Relaxed structures from a DFT study of interstitial H in Si (Fd-3m)

They can include metastable forms and reference structures, such as a clean host or a free molecule. Learned potentials proposed many of the starting structures, and made any amorphous part.

A periodic cell (HSi54, charge +1), relaxed in r2SCAN:
55
Lattice="8.1665 -8.1665 0 8.1665 0 8.1665 0 -8.1665 8.1665" pbc="T T T"
Si 4.739 -3.375 2.05
Si 2.075 -0.712 2.061
Si 7.273 -5.915 2.27
Si 8.833 -10.215 3.402
Si 6.086 -7.536 3.443
Si 3.392 -4.761 3.4
Si 7.495 -8.857 4.777
Si 4.764 -6.107 4.758
Si 10.207 -6.13 4.773
Si 2.038 -3.397 4.758
Si 7.468 -3.378 4.779
Si 4.754 -0.669 4.761
Si 8.842 -12.931 6.117
Si 6.131 -10.224 6.134
Si 11.563 -10.202 6.123
Si 3.434 -7.508 6.097
Si 8.844 -7.485 6.134
Si 6.126 -4.763 6.135
Si 2.109 -6.096 7.414
Si 7.446 -0.722 7.438
Si 7.5 -11.573 7.494
Si 4.777 -8.852 7.483
Si 10.205 -8.847 7.482
Si 7.485 -6.125 7.485
Si 12.923 -6.135 7.493
Si 4.758 -3.397 7.475
Si 10.209 -3.41 7.487
Si 9.059 -15.852 8.612
Si 6.069 -12.88 8.842
Si 3.407 -10.211 8.84
Si 6.127 -7.486 8.849
Si 8.844 -4.766 8.85
Si 11.579 -12.93 8.854
Si 8.846 -10.202 8.852
Si 14.286 -10.222 8.858
Si 11.559 -7.488 8.852
H 8.235 -14.817 9.439
Si 10.208 -11.564 10.193
Si 12.915 -8.857 10.194
Si 7.485 -8.844 10.204
Si 4.771 -6.124 10.201
Si 10.204 -6.124 10.203
Si 7.484 -3.412 10.205
Si 11.571 -15.633 11.568
Si 8.875 -12.875 11.628
Si 14.291 -12.933 11.574
Si 6.118 -10.192 11.572
Si 11.57 -10.22 11.576
Si 8.847 -7.486 11.568
Si 12.933 -11.577 12.932
Si 10.208 -8.849 12.915
Si 7.489 -6.127 12.921
Si 14.285 -15.637 14.285
Si 11.573 -12.935 14.299
Si 8.862 -10.216 14.287

A periodic cell (HSi54, charge -1), relaxed in r2SCAN:
55
Lattice="8.1665 -8.1665 0 8.1665 0 8.1665 0 -8.1665 8.1665" pbc="T T T"
Si 7.306 -6.303 1.827
Si 4.764 -3.342 2.062
Si 2.101 -0.678 2.062
Si 8.871 -10.192 3.42
Si 6.108 -7.501 3.442
Si 3.416 -4.736 3.42
Si 10.178 -6.096 4.74
Si 7.511 -3.428 4.737
Si 7.502 -8.83 4.774
Si 4.778 -6.107 4.772
Si 2.056 -3.385 4.792
Si 4.794 -0.646 4.799
Si 6.127 -10.196 6.116
Si 3.409 -7.479 6.116
Si 8.866 -7.474 6.142
Si 6.133 -4.74 6.138
Si 8.853 -12.92 6.154
Si 11.59 -10.184 6.157
Si 7.481 -11.537 7.488
Si 4.776 -8.83 7.481
Si 10.224 -8.825 7.516
Si 2.068 -6.125 7.49
Si 7.495 -6.11 7.49
Si 12.948 -6.106 7.514
Si 4.782 -3.385 7.515
Si 10.215 -3.39 7.476
Si 7.501 -0.655 7.514
H 14.602 -7.178 8.796
Si 8.929 -15.692 8.856
Si 11.567 -12.914 8.871
Si 6.082 -12.848 8.855
Si 3.416 -10.193 8.851
Si 8.86 -10.206 8.871
Si 14.309 -10.182 8.879
Si 6.135 -7.472 8.863
Si 11.591 -7.465 8.883
Si 8.86 -4.747 8.86
Si 10.152 -11.622 10.248
Si 12.917 -8.859 10.242
Si 7.496 -8.835 10.222
Si 4.771 -6.111 10.222
Si 10.219 -6.105 10.222
Si 7.502 -3.388 10.22
Si 8.713 -13.058 11.491
Si 11.588 -15.632 11.611
Si 14.301 -12.914 11.59
Si 6.14 -10.185 11.609
Si 11.542 -10.231 11.572
Si 8.859 -7.473 11.592
Si 12.914 -11.57 12.941
Si 10.202 -8.86 12.941
Si 7.493 -6.113 12.945
Si 14.314 -15.624 14.343
Si 11.552 -12.943 14.304
Si 8.827 -10.222 14.303

A periodic cell (HSi54, atomic moments summing to 0.3 μB), relaxed in r2SCAN:
55
Lattice="8.1665 -8.1665 0 8.1665 0 8.1665 0 -8.1665 8.1665" pbc="T T T"
Si 4.746 -3.38 2.039
Si 2.083 -0.722 2.056
Si 7.247 -5.867 2.259
Si 8.844 -10.215 3.407
Si 6.097 -7.512 3.429
Si 3.406 -4.764 3.401
Si 7.491 -8.85 4.758
Si 4.769 -6.123 4.755
Si 10.204 -6.123 4.762
Si 2.042 -3.41 4.758
Si 7.485 -3.383 4.777
Si 4.763 -0.675 4.761
Si 8.844 -12.933 6.13
Si 6.125 -10.207 6.129
Si 11.566 -10.208 6.124
Si 3.427 -7.485 6.1
Si 8.844 -7.486 6.126
Si 6.129 -4.765 6.127
Si 2.098 -6.109 7.427
Si 7.464 -0.718 7.445
Si 7.489 -11.567 7.483
Si 4.762 -8.846 7.48
Si 10.205 -8.847 7.481
Si 7.485 -6.124 7.485
Si 12.924 -6.123 7.487
Si 4.764 -3.405 7.477
Si 10.205 -3.394 7.486
Si 0.929 -7.729 8.615
Si 6.066 -12.869 8.84
Si 11.569 -12.931 8.85
Si 3.404 -10.206 8.849
Si 6.123 -7.488 8.848
Si 8.847 -4.763 8.848
Si 8.845 -10.207 8.851
Si 14.289 -10.214 8.85
Si 11.566 -7.486 8.85
H 8.205 -14.886 9.478
Si 10.209 -11.568 10.2
Si 12.928 -8.852 10.198
Si 7.482 -8.847 10.205
Si 4.763 -6.125 10.203
Si 10.207 -6.122 10.204
Si 7.485 -3.405 10.205
Si 11.568 -15.644 11.574
Si 8.862 -12.877 11.62
Si 14.291 -12.933 11.575
Si 6.122 -10.206 11.574
Si 11.568 -10.208 11.574
Si 8.847 -7.487 11.567
Si 12.93 -11.571 12.93
Si 10.208 -8.844 12.923
Si 7.488 -6.127 12.929
Si 14.288 -15.644 14.299
Si 11.563 -12.927 14.299
Si 8.847 -10.209 14.288

A periodic cell (HSi54, charge +1), relaxed in r2SCAN:
55
Lattice="8.1665 -8.1665 0 8.1665 0 8.1665 0 -8.1665 8.1665" pbc="T T T"
Si 7.482 -6.082 2.03
Si 4.766 -3.36 2.019
Si 2.048 -0.638 2.021
Si 8.877 -10.152 3.42
Si 6.13 -7.448 3.397
Si 3.426 -4.74 3.378
Si 10.202 -6.061 4.743
Si 2.038 -3.42 4.737
Si 7.486 -3.334 4.749
Si 4.79 -0.564 4.675
Si 7.486 -8.806 4.759
Si 4.761 -6.097 4.752
Si 11.391 -9.955 5.907
Si 8.834 -12.901 6.13
Si 6.124 -10.168 6.119
Si 3.403 -7.452 6.117
Si 8.827 -7.413 6.105
Si 6.158 -4.747 6.09
H 12.502 -10.51 6.883
Si 7.476 -11.532 7.472
Si 4.763 -8.807 7.471
Si 10.159 -8.754 7.484
Si 2.033 -6.101 7.465
Si 7.494 -6.078 7.482
Si 12.931 -6.079 7.466
Si 10.215 -3.361 7.472
Si 7.494 -0.646 7.466
Si 4.966 -3.537 7.69
Si 8.839 -15.615 8.846
Si 6.123 -12.895 8.839
Si 3.405 -10.167 8.836
Si 8.834 -10.17 8.829
Si 11.594 -7.452 8.831
Si 6.123 -7.442 8.828
Si 8.871 -4.729 8.843
Si 11.516 -12.905 8.863
Si 14.378 -10.153 8.923
Si 10.195 -11.505 10.204
Si 7.488 -8.797 10.184
Si 12.934 -8.816 10.206
Si 4.783 -6.063 10.181
Si 10.223 -6.103 10.189
Si 7.545 -3.382 10.244
Si 11.553 -15.565 11.523
Si 6.124 -10.162 11.542
Si 8.832 -12.875 11.559
Si 14.299 -12.888 11.572
Si 11.574 -10.171 11.569
Si 8.852 -7.45 11.556
Si 12.935 -11.529 12.92
Si 10.21 -8.806 12.914
Si 7.491 -6.094 12.914
Si 14.293 -15.608 14.292
Si 11.57 -12.887 14.281
Si 8.858 -10.166 14.285

A periodic cell (HSi54, charge +1), relaxed in r2SCAN:
55
Lattice="8.1665 -8.1665 0 8.1665 0 8.1665 0 -8.1665 8.1665" pbc="T T T"
Si 7.474 -6.09 2.091
Si 4.77 -3.393 2.052
Si 2.133 -0.675 2.129
Si 8.846 -10.201 3.406
Si 6.126 -7.516 3.4
Si 3.409 -4.768 3.399
Si 4.767 -6.141 4.743
Si 2.05 -3.402 4.748
Si 7.494 -8.847 4.769
Si 10.226 -6.125 4.803
Si 7.475 -3.43 4.762
Si 4.794 -0.703 4.808
Si 8.848 -12.918 6.117
Si 6.138 -10.209 6.135
Si 11.562 -10.225 6.141
Si 3.422 -7.515 6.11
Si 8.852 -7.494 6.143
Si 6.121 -4.798 6.128
Si 7.304 -0.887 7.333
Si 2.062 -6.128 7.42
Si 7.494 -11.571 7.489
Si 10.213 -8.854 7.493
Si 4.779 -8.849 7.488
Si 7.491 -6.134 7.493
Si 12.929 -6.114 7.525
Si 4.715 -3.477 7.47
Si 10.213 -3.4 7.518
H 16.305 -8.541 8.564
Si 11.546 -12.975 8.885
Si 6.135 -12.916 8.865
Si 14.208 -10.31 8.87
Si 3.418 -10.194 8.86
Si 8.851 -10.214 8.854
Si 6.135 -7.494 8.859
Si 11.567 -7.495 8.861
Si 8.848 -4.775 8.859
Si 9.046 -15.476 9.038
Si 10.199 -11.579 10.212
Si 7.495 -8.855 10.21
Si 12.917 -8.868 10.206
Si 4.783 -6.14 10.223
Si 10.212 -6.13 10.211
Si 7.494 -3.415 10.213
Si 11.63 -15.638 11.648
Si 8.869 -12.932 11.607
Si 14.294 -12.932 11.588
Si 6.14 -10.208 11.584
Si 11.571 -10.234 11.581
Si 8.852 -7.494 11.572
Si 12.939 -11.573 12.948
Si 10.21 -8.858 12.918
Si 7.504 -6.126 12.925
Si 14.287 -15.604 14.309
Si 11.579 -12.919 14.327
Si 8.873 -10.258 14.263

A periodic cell (HSi54, atomic moments summing to 0.3 μB), relaxed in r2SCAN:
55
Lattice="8.1665 -8.1665 0 8.1665 0 8.1665 0 -8.1665 8.1665" pbc="T T T"
Si 7.471 -6.092 2.043
Si 4.754 -3.371 2.033
Si 2.04 -0.641 2.016
Si 8.847 -10.173 3.387
Si 6.118 -7.459 3.425
Si 3.392 -4.728 3.413
Si 7.49 -8.826 4.759
Si 4.763 -6.075 4.777
Si 10.202 -6.102 4.758
Si 2.032 -3.361 4.756
Si 7.477 -3.374 4.758
Si 4.753 -0.651 4.753
Si 8.815 -12.884 6.099
Si 6.156 -10.229 6.109
Si 11.56 -10.175 6.126
Si 3.42 -7.479 6.133
Si 8.842 -7.46 6.127
Si 6.127 -4.726 6.145
Si 4.797 -8.866 7.446
Si 7.489 -11.557 7.478
Si 10.203 -8.817 7.486
Si 2.019 -6.074 7.487
Si 7.486 -6.102 7.486
Si 12.921 -6.101 7.488
Si 4.753 -3.361 7.485
Si 10.204 -3.385 7.486
Si 7.467 -0.65 7.484
H 3.417 -7.197 7.856
Si 8.825 -15.616 8.844
Si 6.117 -12.901 8.848
Si 3.404 -10.177 8.834
Si 8.832 -10.177 8.844
Si 6.107 -7.469 8.83
Si 11.546 -12.877 8.852
Si 14.281 -10.176 8.862
Si 11.56 -7.458 8.86
Si 8.842 -4.742 8.858
Si 10.189 -11.52 10.213
Si 7.47 -8.818 10.195
Si 12.92 -8.814 10.221
Si 4.738 -6.104 10.175
Si 10.203 -6.1 10.22
Si 7.477 -3.378 10.206
Si 11.561 -15.623 11.562
Si 8.841 -12.902 11.573
Si 14.268 -12.916 11.551
Si 6.116 -10.18 11.569
Si 11.564 -10.178 11.591
Si 8.826 -7.458 11.575
Si 12.924 -11.559 12.923
Si 10.176 -8.829 12.937
Si 7.461 -6.098 12.918
Si 14.276 -15.625 14.292
Si 11.562 -12.911 14.295
Si 8.829 -10.193 14.31

A periodic cell (HSi54, atomic moments summing to 0.4 μB), relaxed in r2SCAN:
55
Lattice="8.1665 -8.1665 0 8.1665 0 8.1665 0 -8.1665 8.1665" pbc="T T T"
Si 7.511 -6.153 2.046
Si 4.75 -3.396 2.075
Si 2.083 -0.714 2.058
Si 8.854 -10.222 3.41
Si 6.113 -7.494 3.4
Si 3.393 -4.775 3.42
Si 7.486 -8.859 4.756
Si 4.761 -6.132 4.765
Si 10.205 -6.138 4.753
Si 2.035 -3.415 4.778
Si 7.488 -3.396 4.774
Si 4.775 -0.678 4.782
Si 8.844 -12.948 6.146
Si 6.122 -10.219 6.136
Si 11.573 -10.218 6.131
Si 3.403 -7.495 6.14
Si 8.844 -7.497 6.122
Si 6.129 -4.773 6.126
Si 7.486 -11.58 7.492
Si 4.765 -8.859 7.494
Si 10.206 -8.856 7.48
Si 2.043 -6.139 7.499
Si 7.488 -6.134 7.482
Si 12.895 -6.111 7.472
Si 4.769 -3.412 7.485
Si 10.198 -3.392 7.492
Si 7.487 -0.663 7.506
H 6.95 -14.506 8.508
Si 6.101 -12.94 8.849
Si 8.884 -15.689 8.884
Si 11.577 -12.941 8.854
Si 3.418 -10.227 8.865
Si 8.845 -10.213 8.855
Si 14.297 -10.219 8.852
Si 6.129 -7.495 8.854
Si 11.56 -7.489 8.851
Si 8.848 -4.773 8.851
Si 10.221 -11.568 10.203
Si 7.487 -8.853 10.213
Si 12.928 -8.856 10.195
Si 4.77 -6.132 10.211
Si 10.205 -6.132 10.211
Si 7.49 -3.411 10.209
Si 11.585 -15.661 11.583
Si 8.859 -12.908 11.579
Si 14.295 -12.938 11.579
Si 6.127 -10.205 11.588
Si 11.574 -10.208 11.579
Si 8.846 -7.492 11.584
Si 12.929 -11.577 12.931
Si 10.21 -8.851 12.936
Si 7.484 -6.132 12.938
Si 14.289 -15.638 14.323
Si 11.536 -12.916 14.288
Si 8.841 -10.196 14.311

A periodic cell (HSi54, charge -1), relaxed in r2SCAN:
55
Lattice="8.1665 -8.1665 0 8.1665 0 8.1665 0 -8.1665 8.1665" pbc="T T T"
Si 7.499 -6.132 2.038
Si 4.757 -3.386 2.039
Si 2.064 -0.658 2.026
Si 8.852 -10.202 3.377
Si 6.125 -7.49 3.401
Si 3.399 -4.761 3.401
Si 10.2 -6.128 4.746
Si 4.763 -0.69 4.743
Si 7.492 -8.855 4.753
Si 4.762 -6.125 4.758
Si 2.033 -3.394 4.753
Si 7.494 -3.397 4.767
Si 8.846 -12.935 6.121
Si 6.119 -10.209 6.122
Si 11.575 -10.211 6.12
Si 3.4 -7.487 6.13
Si 8.844 -7.482 6.12
Si 6.127 -4.764 6.128
Si 10.25 -3.429 7.408
Si 7.458 -0.64 7.408
Si 7.48 -11.575 7.482
Si 4.762 -8.852 7.486
Si 10.214 -8.842 7.477
Si 2.035 -6.124 7.487
Si 7.494 -6.122 7.487
Si 12.935 -6.123 7.543
Si 4.767 -3.397 7.485
Si 8.834 -15.674 8.829
Si 11.573 -12.933 8.848
Si 3.38 -10.221 8.829
Si 8.848 -10.208 8.846
Si 14.316 -10.188 8.82
Si 6.122 -7.484 8.848
Si 8.87 -4.739 8.822
Si 6.129 -12.924 8.882
Si 11.564 -7.491 8.875
Si 10.207 -11.572 10.209
Si 12.935 -8.864 10.201
Si 7.485 -8.848 10.208
Si 4.768 -6.121 10.204
Si 10.192 -6.119 10.203
Si 7.482 -3.407 10.183
Si 11.588 -15.634 11.589
Si 8.838 -12.931 11.581
Si 14.294 -12.927 11.566
Si 6.129 -10.218 11.581
Si 11.567 -10.207 11.58
Si 8.85 -7.489 11.582
Si 12.936 -11.567 12.911
Si 10.202 -8.855 12.934
Si 7.49 -6.118 12.909
H 12.856 -14.368 13.26
Si 14.194 -15.561 14.22
Si 11.661 -13.029 14.224
Si 8.848 -10.208 14.322

A periodic cell (HSi54, charge -1), relaxed in r2SCAN:
55
Lattice="8.1665 -8.1665 0 8.1665 0 8.1665 0 -8.1665 8.1665" pbc="T T T"
Si 2.034 -0.678 1.994
Si 4.832 -3.47 2.058
Si 7.327 -5.951 2.174
H 6.271 -4.788 3.053
Si 8.874 -10.22 3.386
Si 6.122 -7.514 3.421
Si 3.427 -4.784 3.403
Si 7.508 -8.864 4.734
Si 10.237 -6.144 4.737
Si 2.06 -3.422 4.738
Si 7.496 -3.419 4.749
Si 4.781 -0.696 4.733
Si 4.764 -6.149 4.769
Si 8.875 -12.949 6.119
Si 6.13 -10.195 6.109
Si 11.587 -10.224 6.11
Si 8.864 -7.498 6.109
Si 6.138 -4.78 6.114
Si 3.399 -7.482 6.15
Si 7.501 -11.566 7.434
Si 12.934 -6.142 7.43
Si 4.751 -8.868 7.49
Si 10.224 -8.862 7.469
Si 2.007 -6.165 7.523
Si 7.498 -6.137 7.471
Si 4.781 -3.422 7.473
Si 10.226 -3.393 7.484
Si 7.524 -0.657 7.51
Si 6.119 -12.927 8.756
Si 11.57 -12.944 8.834
Si 8.853 -10.224 8.837
Si 14.303 -10.212 8.83
Si 6.134 -7.502 8.835
Si 11.586 -7.49 8.835
Si 8.864 -4.776 8.835
Si 3.421 -10.236 8.894
Si 8.774 -15.6 8.961
Si 10.226 -11.577 10.199
Si 7.493 -8.859 10.198
Si 12.947 -8.857 10.195
Si 4.771 -6.137 10.192
Si 10.223 -6.131 10.2
Si 7.5 -3.409 10.188
Si 11.579 -15.681 11.55
Si 8.889 -12.926 11.59
Si 14.306 -12.942 11.557
Si 6.142 -10.231 11.565
Si 11.573 -10.203 11.569
Si 8.864 -7.503 11.565
Si 12.943 -11.574 12.913
Si 10.211 -8.857 12.945
Si 7.5 -6.137 12.919
Si 14.309 -15.682 14.279
Si 11.567 -12.933 14.275
Si 8.832 -10.22 14.308

A periodic cell (HSi128, charge -1), relaxed in r2SCAN:
129
Lattice="10.8887 -10.8887 0 10.8887 0 10.8887 0 -10.8887 10.8887" pbc="T T T"
Si 10.176 -8.832 2.011
Si 7.501 -6.155 2.012
Si 4.766 -3.402 2.049
Si 2.042 -0.678 2.049
Si 11.569 -12.93 3.412
Si 8.851 -10.205 3.398
Si 6.128 -7.481 3.398
Si 3.403 -4.765 3.412
Si 10.203 -11.566 4.765
Si 7.485 -8.848 4.759
Si 12.92 -8.845 4.76
Si 4.767 -6.13 4.766
Si 10.205 -6.128 4.75
Si 2.042 -3.403 4.772
Si 7.488 -3.413 4.76
Si 4.772 -0.672 4.777
Si 11.568 -15.654 6.136
Si 8.842 -12.935 6.123
Si 14.294 -12.928 6.135
Si 6.123 -10.209 6.123
Si 11.569 -10.213 6.127
Si 3.398 -7.491 6.123
Si 8.847 -7.487 6.123
Si 6.12 -4.764 6.127
Si 10.201 -14.292 7.492
Si 7.484 -11.571 7.485
Si 12.937 -11.558 7.495
Si 4.762 -8.849 7.485
Si 10.208 -8.848 7.485
Si 15.666 -8.845 7.503
Si 2.041 -6.132 7.492
Si 7.485 -6.126 7.485
Si 12.925 -6.128 7.478
Si 4.775 -3.396 7.495
Si 10.205 -3.408 7.478
Si 7.486 -0.665 7.504
Si 14.29 -15.65 8.846
Si 6.123 -12.933 8.85
Si 11.571 -12.931 8.846
Si 3.4 -10.21 8.85
Si 8.847 -10.21 8.85
Si 6.123 -7.487 8.85
Si 11.561 -18.372 8.856
Si 8.85 -15.661 8.857
Si 17.019 -12.922 8.861
Si 14.3 -10.203 8.861
H 17.252 -9.974 8.945
Si 11.566 -7.484 8.85
Si 8.849 -4.767 8.85
Si 18.196 -9.026 10.013
Si 10.164 -17.057 10.23
Si 7.483 -14.296 10.21
Si 12.918 -14.304 10.209
Si 4.76 -11.573 10.21
Si 10.208 -11.573 10.209
Si 15.647 -11.575 10.223
Si 2.036 -8.849 10.21
Si 7.484 -8.849 10.21
Si 12.927 -8.847 10.206
Si 4.76 -6.125 10.209
Si 10.208 -6.125 10.212
Si 15.642 -6.091 10.211
Si 7.485 -3.407 10.206
Si 12.928 -3.405 10.202
Si 10.242 -0.692 10.211
Si 8.745 -18.475 11.491
Si 11.569 -21.094 11.584
Si 14.286 -18.376 11.573
Si 6.127 -15.652 11.584
Si 11.546 -15.676 11.553
Si 17.014 -15.656 11.572
Si 3.398 -12.935 11.576
Si 8.846 -12.935 11.573
Si 14.282 -12.94 11.565
Si 19.738 -12.928 11.566
Si 6.121 -10.211 11.574
Si 11.566 -10.208 11.572
Si 16.987 -10.236 11.61
Si 8.845 -7.488 11.576
Si 14.294 -7.484 11.566
Si 11.57 -4.763 11.573
Si 12.913 -17.019 12.927
Si 10.203 -14.308 12.927
Si 15.644 -14.297 12.927
Si 7.483 -11.574 12.934
Si 12.925 -11.577 12.927
Si 18.376 -11.573 12.941
Si 4.758 -8.849 12.934
Si 10.208 -8.848 12.937
Si 15.65 -8.846 12.941
Si 7.485 -6.125 12.937
Si 12.933 -6.125 12.93
Si 10.209 -3.4 12.931
Si 14.291 -21.101 14.304
Si 11.553 -18.393 14.279
Si 17.01 -18.377 14.296
Si 8.829 -15.668 14.279
Si 14.286 -15.662 14.288
Si 19.739 -15.653 14.296
Si 6.121 -12.93 14.304
Si 11.56 -12.936 14.287
Si 17.01 -12.935 14.288
Si 8.845 -10.211 14.296
Si 14.287 -10.211 14.288
Si 11.569 -7.483 14.296
Si 12.924 -14.298 15.645
Si 18.366 -14.294 15.646
Si 15.65 -11.571 15.647
Si 12.928 -8.856 15.646
Si 15.639 -17.021 15.653
Si 10.199 -11.583 15.653
Si 7.485 -8.848 15.654
Si 10.205 -6.128 15.663
Si 17.02 -21.089 17.03
Si 14.282 -18.388 17.018
Si 19.731 -18.38 17.028
Si 11.563 -15.658 17.011
Si 17.006 -15.65 17.003
Si 8.831 -12.94 17.019
Si 14.288 -12.934 17.009
Si 11.571 -10.217 17.003
Si 18.368 -16.989 18.367
Si 15.648 -14.292 18.372
Si 12.93 -11.574 18.372
Si 10.232 -8.854 18.367
Si 19.804 -21.133 19.718
Si 16.977 -18.307 19.717
Si 14.28 -15.648 19.736
Si 11.573 -12.943 19.736

A periodic cell (HSi128, atomic moments summing to 0.3 μB), relaxed in r2SCAN:
129
Lattice="10.8887 -10.8887 0 10.8887 0 10.8887 0 -10.8887 10.8887" pbc="T T T"
Si 4.772 -3.406 2.034
Si 7.453 -6.089 2.051
Si 2.102 -0.738 2.053
Si 9.959 -8.584 2.276
Si 11.565 -12.933 3.4
Si 8.797 -10.219 3.45
Si 6.119 -7.479 3.409
Si 3.402 -4.757 3.399
Si 10.216 -11.565 4.76
Si 7.467 -8.838 4.785
Si 12.925 -8.849 4.762
Si 4.756 -6.117 4.762
Si 10.2 -6.093 4.794
Si 2.041 -3.401 4.761
Si 7.481 -3.389 4.765
Si 4.762 -0.675 4.762
Si 11.57 -15.653 6.125
Si 8.852 -12.929 6.121
Si 14.291 -12.928 6.123
Si 6.123 -10.207 6.13
Si 11.568 -10.205 6.128
Si 3.402 -7.484 6.125
Si 8.843 -7.479 6.135
Si 6.124 -4.761 6.124
Si 10.21 -14.29 7.483
Si 7.49 -11.568 7.481
Si 12.931 -11.568 7.483
Si 4.776 -8.843 7.47
Si 10.207 -8.842 7.486
Si 15.651 -8.844 7.485
Si 2.04 -6.125 7.487
Si 7.484 -6.118 7.492
Si 12.93 -6.124 7.483
Si 4.764 -3.401 7.484
Si 10.209 -3.405 7.475
Si 7.487 -0.675 7.488
Si 11.564 -18.378 8.848
Si 8.85 -15.652 8.847
Si 14.291 -15.652 8.848
Si 6.135 -12.933 8.844
Si 11.569 -12.928 8.847
Si 17.015 -12.928 8.848
Si 3.435 -10.215 8.812
Si 8.848 -10.206 8.846
Si 14.291 -10.207 8.847
Si 6.124 -7.486 8.848
Si 11.57 -7.484 8.847
Si 8.851 -4.758 8.848
Si 2.106 -8.838 10.145
Si 10.214 -17.009 10.209
Si 7.489 -14.293 10.208
Si 12.931 -14.288 10.205
Si 4.772 -11.573 10.198
Si 10.208 -11.568 10.207
Si 15.652 -11.568 10.206
Si 7.487 -8.847 10.206
Si 12.932 -8.845 10.206
Si 18.371 -8.848 10.211
Si 4.762 -6.125 10.207
Si 10.211 -6.123 10.205
Si 15.656 -6.123 10.21
Si 7.487 -3.4 10.207
Si 12.936 -3.406 10.2
Si 10.196 -0.736 10.151
Si 0.937 -10.463 11.324
Si 14.295 -18.378 11.575
Si 8.782 -18.305 11.559
Si 17.015 -15.653 11.569
Si 6.115 -15.638 11.573
Si 11.568 -15.645 11.57
Si 3.43 -12.955 11.559
Si 8.847 -12.929 11.57
Si 14.291 -12.928 11.57
Si 19.739 -12.934 11.575
Si 6.126 -10.211 11.566
Si 11.57 -10.207 11.569
Si 17.008 -10.205 11.57
Si 8.848 -7.484 11.568
Si 14.293 -7.484 11.57
Si 11.573 -4.763 11.567
H 10.908 -20.372 12.223
Si 12.928 -17.008 12.92
Si 10.205 -14.288 12.932
Si 15.654 -14.29 12.927
Si 7.485 -11.568 12.927
Si 12.931 -11.567 12.93
Si 18.374 -11.565 12.919
Si 4.77 -8.847 12.928
Si 10.209 -8.845 12.928
Si 15.653 -8.841 12.931
Si 7.487 -6.125 12.928
Si 12.932 -6.122 12.927
Si 10.21 -3.407 12.928
Si 14.293 -21.088 14.29
Si 17.015 -18.374 14.293
Si 11.579 -18.309 14.349
Si 14.292 -15.653 14.289
Si 19.736 -15.653 14.293
Si 8.841 -15.642 14.3
Si 6.12 -12.925 14.29
Si 11.569 -12.928 14.293
Si 17.018 -12.929 14.288
Si 8.847 -10.207 14.291
Si 14.293 -10.206 14.292
Si 11.571 -7.483 14.291
Si 15.652 -17.013 15.649
Si 12.93 -14.293 15.648
Si 18.376 -14.289 15.65
Si 15.658 -11.566 15.647
Si 12.931 -8.845 15.65
Si 10.209 -11.567 15.651
Si 7.487 -8.847 15.652
Si 10.209 -6.125 15.651
Si 17.013 -21.094 17.016
Si 14.291 -18.374 17.011
Si 19.735 -18.373 17.015
Si 17.014 -15.652 17.013
Si 11.57 -15.641 17.024
Si 8.847 -12.924 17.017
Si 14.297 -12.933 17.005
Si 11.573 -10.21 17.011
Si 18.375 -17.012 18.375
Si 15.654 -14.291 18.373
Si 12.937 -11.573 18.361
Si 10.21 -8.847 18.369
Si 19.739 -21.087 19.738
Si 17.014 -18.373 19.737
Si 14.296 -15.659 19.734
Si 11.578 -12.953 19.708
